Computed properties of In2PbMo2O8 (R-3m)

In2PbMo2O8 was modelled from Tl2PbMo2O8 (R-3m) by replacing Tl by In.

The geometry is from r2SCAN (VASP, 520 eV cutoff) under symmetry constraints. Single-point runs followed with the hybrid HSE06 (VASP). Values from PBEsol (Quantum ESPRESSO) follow a separate relaxation.

Computing times, on virtual CPUs of a shared Intel Xeon server
Method | k-points | One run
r2SCAN (VASP) | 5×5×5 | not given
r2SCAN (GPAW) | 5×5×5 | 38 min on 8 CPUs
PBEsol (Quantum ESPRESSO) | 5×5×5 | not given
OFR2 (VASP) | 5×5×5 | not given
revTPSS (VASP) | 5×5×5 | not given
HSE06 (VASP) | 3×3×3 | not given
HSE03 (VASP) | 3×3×3 | not given
One run is the wall time to compute the 13-atom cell from scratch, at fixed geometry with those k-points, plus any analysis of its bands, orbitals and charges, which differs between methods.

A machine-learned potential finds that this structure, once disturbed, distorts and gains at least 28 meV per atom. Spin-orbit coupling is left out of the properties listed below, though the crystal holds Pb.

The crystal is trigonal (R-3m). Its primitive cell in POSCAR format:
In2PbMo2O8
1.0
6.073 0 0
-3.0365 -5.2594 0
0 3.5062 -7.031
O Mo In Pb
8 2 2 1
Direct
0.6886 0.3772 0.0658
0.3114 0.6228 0.9342
0.743 0.0031 0.2632
0.257 0.9969 0.7368
0.2601 0.5202 0.2632
0.7399 0.4798 0.7368
0.2601 0.0031 0.2632
0.7399 0.9969 0.7368
0.6056 0.2113 0.8169
0.3944 0.7887 0.1831
0.8125 0.6251 0.4376
0.1875 0.3749 0.5624
0 0 0

Band gap (eV): r2SCAN gives 2.35, HSE06 gives 2.93, PBEsol gives 2.07
Formation energy (eV/atom): r2SCAN gives −1.757, PBEsol gives −1.622
Volume per atom (Å³): r2SCAN gives 17.27, PBEsol gives 16.81
Harmonic-mean hole mass (m_e): r2SCAN gives 2.03, PBEsol gives 1.47

In r2SCAN the gap is nearly direct; the valence edge is mainly In s and O p; the conduction edge is mainly Mo d. The machine-learned potential MACE-MPA-0 disagrees on the volume per atom, giving 19.77 Å³.

At 0 K, the machine-learned potential MACE-MPA-0 finds it unstable against strain.